Relaxed structures: Cr2NbMoN4

Films of Cr2NbMoN4 with (11-20) faces were cut to different thicknesses. Each has the bulk's composition, and bare surfaces. The in-plane lattice was held at the bulk's, and all atoms relaxed.

Cr2NbMoN4 (P3m1), relaxed in PBEsol:
{"group": "P3m1", "cell": {"a": 2.781, "c": 10.821}, "sites": [["Cr", "1a", 0, 0, 0.2615], ["Cr", "1a", 0, 0, 0.4914], ["Mo", "1a", 0, 0, 0.738], ["N", "1b", "1/3", "2/3", 0.6114], ["N", "1b", "1/3", "2/3", 0.8641], ["N", "1c", "2/3", "1/3", 0.1484], ["N", "1c", "2/3", "1/3", 0.3777], ["Nb", "1a", 0, 0, 0.0076]]}

The (11-20) surface of Cr2NbMoN4 (P3m1), 4.2 Å film, relaxed in PBEsol:
24
Lattice="10.8217 0 0 0 4.816 0 0 0 15.7807" pbc="T T F"
N 1.375 0.85 6.506
N 4.239 0.913 6.548
Nb 10.747 2.411 6.53
Mo 2.806 2.254 6.624
N 6.646 3.882 6.612
N 9.35 3.963 6.562
Cr 5.472 2.382 6.79
Cr 7.993 2.662 6.827
Nb 10.777 0.003 7.89
N 6.757 1.481 7.89
N 9.378 1.588 7.89
N 1.359 3.212 7.89
N 4.194 3.279 7.89
Mo 2.784 4.798 7.89
Cr 5.498 4.813 7.89
Cr 8.089 4.801 7.89
Cr 5.472 2.382 8.991
Cr 7.993 2.662 8.954
N 4.239 0.913 9.233
Mo 2.806 2.254 9.157
N 6.646 3.882 9.169
N 9.35 3.963 9.219
N 1.375 0.85 9.274
Nb 10.747 2.411 9.25

The (11-20) surface of Cr2NbMoN4 (P3m1), 4.2 Å film, relaxed in r2SCAN:
24
Lattice="10.877 0 0 0 4.8467 0 0 0 15.7807" pbc="T T F"
N 1.372 0.856 6.489
N 4.269 0.909 6.532
Nb 10.807 2.449 6.534
N 9.41 4.003 6.544
Mo 2.829 2.252 6.631
N 6.636 3.883 6.582
Cr 5.499 2.385 6.791
Cr 8.018 2.706 6.853
Cr 5.52 0.019 7.89
Nb 10.837 0.016 7.89
N 6.8 1.469 7.89
N 9.44 1.602 7.89
N 1.372 3.25 7.89
N 4.227 3.295 7.89
Mo 2.802 4.819 7.89
Cr 8.157 4.805 7.89
Cr 8.018 2.706 8.928
Cr 5.499 2.385 8.99
N 4.269 0.909 9.249
Mo 2.829 2.252 9.15
Nb 10.807 2.449 9.246
N 6.636 3.883 9.198
N 9.41 4.003 9.236
N 1.372 0.856 9.291

The (11-20) surface of Cr2NbMoN4 (P3m1), 5.6 Å film, spin-polarized, relaxed in PBEsol (doubtful):
32
Lattice="10.8217 0 0 0 4.816 0 0 0 17.171" pbc="T T F"
N 1.398 0.886 6.507
Nb 10.76 2.436 6.524
N 4.263 0.933 6.553
Mo 2.815 2.322 6.586
N 6.66 3.873 6.644
N 9.307 3.927 6.596
Cr 7.992 2.557 6.805
Cr 5.483 2.391 6.91
Mo 2.789 0.028 7.813
Cr 5.473 0.011 7.817
Nb 10.766 0.019 7.813
N 9.319 1.588 7.818
N 1.42 3.216 7.822
N 6.793 1.499 7.917
N 4.123 3.26 7.896
Cr 8.036 4.767 7.858
N 1.42 0.808 9.349
N 4.123 0.852 9.275
Cr 8.036 2.359 9.313
N 6.793 3.907 9.254
Mo 2.789 2.436 9.358
Cr 5.473 2.419 9.354
Nb 10.766 2.427 9.358
N 9.319 3.996 9.353
Cr 5.483 4.799 10.261
Cr 7.992 0.149 10.366
N 6.66 1.465 10.527
Nb 10.76 0.028 10.647
N 9.307 1.519 10.575
N 4.263 3.341 10.618
Mo 2.815 4.73 10.585
N 1.398 3.294 10.664

The (11-20) surface of Cr2NbMoN4 (P3m1), 7.0 Å film, relaxed in PBEsol:
40
Lattice="10.8217 0 0 0 4.816 0 0 0 18.5613" pbc="T T F"
N 1.406 0.897 6.491
N 4.266 0.922 6.523
Mo 2.805 2.316 6.531
Nb 10.718 2.433 6.492
N 9.272 3.942 6.597
N 6.651 3.871 6.701
Cr 7.978 2.585 6.781
Cr 5.487 2.323 6.853
Mo 2.807 0.01 7.812
Nb 10.76 0.012 7.758
Cr 5.498 0.086 7.806
N 1.446 3.22 7.805
N 9.285 1.612 7.852
N 4.147 3.228 7.864
Cr 8.031 4.784 7.932
N 6.807 1.554 7.952
N 1.46 0.787 9.281
N 4.166 0.799 9.281
Cr 5.488 2.263 9.281
Mo 2.8 2.424 9.281
Cr 8.046 2.393 9.281
Nb 10.767 2.417 9.281
N 6.75 3.99 9.281
N 9.283 4.026 9.281
N 6.807 1.554 10.61
Cr 8.031 4.784 10.629
Mo 2.807 0.01 10.75
N 9.285 1.612 10.709
N 4.147 3.228 10.698
Nb 10.76 0.012 10.804
Cr 5.498 0.086 10.755
N 1.446 3.22 10.756
Cr 5.487 2.323 11.708
Cr 7.978 2.585 11.78
N 6.651 3.871 11.86
N 4.266 0.922 12.038
Mo 2.805 2.316 12.031
N 9.272 3.942 11.964
N 1.406 0.897 12.07
Nb 10.718 2.433 12.069

The (11-20) surface of Cr2NbMoN4 (P3m1), 7.0 Å film, relaxed in r2SCAN:
40
Lattice="10.877 0 0 0 4.8467 0 0 0 18.5613" pbc="T T F"
N 1.408 0.907 6.484
N 4.29 0.932 6.48
Mo 2.803 2.323 6.514
Nb 10.762 2.478 6.481
N 9.318 3.981 6.57
N 6.675 3.893 6.688
Cr 5.522 2.3 6.832
Cr 8.003 2.609 6.766
Nb 10.811 0.008 7.738
Mo 2.827 0.005 7.803
Cr 5.526 0.101 7.769
N 9.33 1.626 7.83
N 1.467 3.247 7.805
N 4.168 3.241 7.841
N 6.853 1.561 7.941
Cr 8.073 4.806 7.925
N 1.487 0.796 9.281
N 4.203 0.796 9.281
Cr 5.522 2.251 9.281
Mo 2.825 2.437 9.281
Cr 8.084 2.416 9.281
Nb 10.823 2.436 9.281
N 6.785 4.016 9.281
N 9.328 4.052 9.281
N 6.853 1.561 10.621
Cr 8.073 4.806 10.636
N 9.33 1.626 10.731
N 4.168 3.241 10.72
Mo 2.827 0.005 10.758
Nb 10.811 0.008 10.824
Cr 5.526 0.101 10.793
N 1.467 3.247 10.756
Cr 5.522 2.3 11.729
Cr 8.003 2.609 11.795
N 6.675 3.893 11.873
Mo 2.803 2.323 12.047
N 9.318 3.981 11.992
N 1.408 0.907 12.078
N 4.29 0.932 12.081
Nb 10.762 2.478 12.08
